AlHfC2 (P-6m2)

AlHfC2 was derived from AlNbC2 (P3m1; itself made from NbN by substitution) by replacing Nb by Hf.

PBEsol: plane-wave DFT, gave the structure
PET-OMat-S: machine-learned potential, relaxed for itself

Computing times, on virtual CPUs of a shared Intel Xeon (Granite Rapids) server
Method | k-points | One run
PBEsol | 13×13×9 | 29 s on 1 CPU
r2SCAN | 13×13×9 | 20 s on 1 CPU
PET-OMat-S | n/a | under 1 s on 1 CPU
One run is the wall time to compute the 4-atom cell from scratch, at fixed geometry with those k-points, plus any analysis of its bands, orbitals and charges, which differs between methods.

The formation energy's elemental references include diamond-cubic C. The plasma energy is the unscreened one, from the bands' slopes on the Fermi surface, which was sampled on a fine grid of its own, and not on the k-mesh. It is not the plasmon's energy, which is shifted by transitions between bands. Among metals that have been measured, Drude fits to optical data mostly come within 10% of such values for simple and noble metals. They are up to about 40% lower for transition metals and their compounds, and lower still for strongly correlated ones. The mean over directions is a root mean square, and can be far from the value in any one direction: here the values in the basal plane and along c differ by a factor of up to 2.4. Spin-orbit coupling can matter with Hf: in tests on metals with 5d elements, it lowered the plasma energy by 5% typically and 17% at most. The resistivity is only the part that phonons cause in a perfect, ordered crystal, by the Boltzmann equation with harmonic phonons and no thermal expansion. In tests, half of 39 compounds measured 1.2 to 2 times PBEsol's, in part from their defects. A third measured more, carbides often several times as much, and a few somewhat less. Spin-orbit coupling is left out, and can matter with Hf: in tests with Ta, W, Re, Ir and Pt, leaving it out put the resistivity 4 to 36% low. The mean over directions is the inverse of the mean conductivity, and is near a polycrystal's value.

Formation energy (eV/atom): PBEsol gives 0.021, PET-OMat-S gives −0.097
Volume per atom (Å³): PBEsol gives 13.13, PET-OMat-S gives 13.38
Resistivity from phonons at 300 K (mean over directions), in μΩ cm: PBEsol gives 28.1
Drude plasma energy (mean over directions), in eV: PBEsol gives 5.11

It has no band gap in PBEsol, and the states at the Fermi level are mainly C p.

At 0 K, PBEsol finds no imaginary vibration in a supercell of 108 atoms. In PBEsol it is unstable against its elements.

The crystal is hexagonal (P-6m2). Its primitive cell in POSCAR format:
AlHfC2
1.0
3.705 0 0
-1.8525 3.2086 0
0 0 4.4174
C Al Hf
2 1 1
Direct
0.3333 0.6667 0.4425
0.6667 0.3333 0.9425
0.3333 0.6667 0.9425
0.6667 0.3333 0.4425